Computed properties of W3Ta3B2P2 (Amm2)

This crystal was built from W3Mo3B2P2 (Amm2; itself made from Mo3B2 by substitution) by replacing Mo by Ta.

We optimised the atoms and lattice with plane-wave PBEsol in GPAW, keeping the symmetry. For comparison we relaxed it with the machine-learned potential PET-OMAD-S.

Computing times, on virtual CPUs of a shared server
Method | k-points | One run
PBEsol (GPAW) | 11×5×5 | 96 s on 4 CPUs
TPSS (VASP) | 11×5×5 | not given
PET-OMAD-S | n/a | under 1 s on 1 CPU
One run is the wall time to compute the 10-atom cell from scratch, at fixed geometry with those k-points, plus any analysis of its bands, orbitals and charges, which differs between methods.

The density of states is a broadened average over interpolated bands, and can be 20% or more from the value at the Fermi level itself. The formation energy's elemental references include orthorhombic P.

data_W3Ta3B2P2
_symmetry_space_group_name_H-M 'Amm2'
_symmetry_Int_Tables_number 38
_cell_length_a 3.244
_cell_length_b 9.445
_cell_length_c 8.601
_cell_angle_alpha 90
_cell_angle_beta 90
_cell_angle_gamma 90
loop_
_atom_site_label
_atom_site_fract_x
_atom_site_fract_y
_atom_site_fract_z
B1 0 0 0.1251
B2 0 0 0.8815
P1 0 0.1366 0.4964
Ta1 0.5 0.1489 0.002
Ta2 0.5 0 0.6776
W1 0 0.2517 0.2494
W2 0.5 0 0.3202

Formation energy (eV/atom): PBEsol gives −0.458, PET-OMAD-S gives −0.486
Volume per atom (Å³): PBEsol gives 13.18, PET-OMAD-S gives 13.10
Bulk modulus (GPa): PET-OMAD-S gives 261
Density of states within 0.4 eV of E_F (states/eV per atom): PBEsol gives 0.51

It has no band gap in PBEsol, and the states at the Fermi level are mainly W d and Ta d.

At 0 K, PET-OMAD-S finds it unstable, with imaginary vibration in a supercell of 20 atoms (down to 43i cm⁻¹).